Crystal record: Fe3Cu5 (P2/m)

This crystal was built from Fe3Ir5 (Cmmm) by replacing Ir by Cu.

The DFT code relaxed the cell in PBEsol, with the DFT code's soft PAW datasets, plane waves to 420 eV, Gaussian smearing of 0.1 eV. That geometry also served for the hybrid HSE06. A copy was also relaxed with the machine-learned potential MACE-MPA-0 and r2SCAN.

Computing times, on virtual CPUs of a shared AMD EPYC server
Method | k-points | One run
PBEsol | 8×6×3 | 2.2 min on 2 CPUs
r2SCAN | 8×6×3 | 2 min on 2 CPUs
HSE06 | 8×6×3 | 2.9 min on 16 CPUs
MACE-MPA-0 | n/a | under 1 s on 1 CPU
PBEsol+DMFT (w2dynamics) | 10×8×8 | not given
One run is the wall time to compute the 16-atom cell from scratch, at fixed geometry with those k-points, plus any analysis of its bands, orbitals and charges, which differs between methods. DMFT's k-points and times are for primitive cells, which can have fewer atoms, and one run covers its bands and all the iterations of its loop.

The relaxed crystal lies within 0.1 Å of the higher symmetry Cmmm. In a test of crystals so near a higher symmetry, about one in twenty had stopped over 1 meV per atom short of its minimum. HSE06 tends to make a metal's bands too wide and its moments too large, so a GGA is often nearer to measurement. The density of states is a broadened average over interpolated bands, and can be 20% or more from the value at the Fermi level itself. Bulk Fe3Cu5 was computed with one antiparallel order, which can lower its symmetry. At its relaxed geometry under PBEsol, the parallel order ends within 15 meV per magnetic atom, so the true order is left open.

The crystal is monoclinic, P2/m (No. 10), with a = 5.105 Å, b = 3.482 Å, c = 5.119 Å, β = 91.3°. Its sites are Fe 1a (0, 0, 0), 2n (0.237, 1/2, 0.240); Cu 1g (1/2, 0, 1/2), 1d (1/2, 0, 0), 1c (0, 0, 1/2), 2n (0.254, 1/2, 0.744).

Formation energy (eV/atom): MACE-MPA-0 gives 0.157, r2SCAN gives 0.277
Volume per atom (Å³): MACE-MPA-0 gives 12.06, r2SCAN gives 11.95
Bulk modulus (GPa): MACE-MPA-0 gives 140
Density of states within 0.4 eV of E_F (states/eV per atom): HSE06 gives 0.32, r2SCAN gives 0.84

Dynamical mean-field theory (PBEsol+DMFT in w2dynamics; U = 6.6 eV and J = 0.82 eV on Fe d) describes the paramagnet at 600 K. Such results depend on U and J. The paramagnet is a bad metal, in which d electrons of Fe scatter too strongly to form quasiparticles, so it has no mass enhancement. It has unscreened d moments of up to 2.3 μB.

At 0 K, MACE-MPA-0 finds no imaginary vibration in a supercell of 64 atoms. In PBEsol it is unstable against its elements.